VW2 (P21/m)

This crystal was built from VMo2 (I4/mmm) by relaxing it anew from a structure of space group P21/m, then replacing Mo by W.

How was it computed?
VASP relaxed the cell in r2SCAN, with PBE PAW potentials (V_sv, W_sv), a 500 eV cutoff, Gaussian smearing of 0.1 eV. That geometry also served for RPA@r2SCAN (VASP). A copy was also relaxed with the machine-learned potential PET-OMat-S.

Computing times, on virtual CPUs of a shared Intel Xeon server
Method | k-points | One run
r2SCAN (VASP) | 13×8×5 | not given
SCAN (GPAW) | 13×8×5 | 5.6 min on 8 CPUs
rMS-RPBEl (VASP) | 13×8×5 | not given
RPA@r2SCAN (VASP) | n/a | not given
PET-OMat-S | n/a | under 1 s on 1 CPU
One run is the wall time to compute the 6-atom cell from scratch, at fixed geometry with those k-points, plus any analysis of its bands, orbitals and charges, which differs between methods. The RPA's time for a cell covers about twenty starts of its program, on the primitive cell and several k-meshes, which count as one run.

The RPA's numerical error is about 5 meV per atom in a crystal with a clear gap and 15 in one without, or at times three times that, so it doesn't resolve smaller differences. Optical values are for the mean permittivity over polarisations, from direct transitions, broadened by 0.1 eV or more, and lack excitons, local fields and phonons. They have a k-mesh of their own (22×14×8), which can leave them a few per cent off. Free electrons have Gaussian fillings of 0.2 eV here, and an assumed damping of 0.1 eV. In tests on known metals, the reflectance of orange or red light was typically 5 points off, but up to 30 in coloured ones such as copper and gold. In tests on known crystals, the index and extinction at 193 nm were typically 0.1 off, and at times 0.6.

Where are the atoms?
The crystal is monoclinic, P21/m (No. 11), with a = 2.725 Å, b = 4.400 Å, c = 7.554 Å, β = 90.1°. Its sites are V 2e (0.168, 1/4, 0.420); W 2e (0.501, 1/4, 0.743), 2e (0.832, 1/4, 0.087).

What is known of its stability?
At 0 K, PET-OMat-S finds no imaginary vibration in a supercell of 48 atoms.

What does the calculation predict?
Property | Method and value
Formation energy (eV/atom) | r2SCAN gives −0.067, RPA@r2SCAN gives −0.051, PET-OMat-S gives −0.058
Volume per atom (Å³) | r2SCAN gives 15.09, PET-OMat-S gives 15.29
Reflectance at 589 nm (%) | r2SCAN gives 56.4
Refractive index at 589 nm | r2SCAN gives 3.42
Extinction coefficient at 193 nm | r2SCAN gives 3.17

It has no band gap in r2SCAN, and the states at the Fermi level are mainly V d and W d. In GPAW, PBEsol gives a reflectance at 589 nm of 52.5% (while in VASP it gives 57.3%), a refractive index at 589 nm of 3.24 (while in VASP it gives 3.57) and an extinction coefficient at 193 nm of 2.88 (while in VASP it gives 3.14).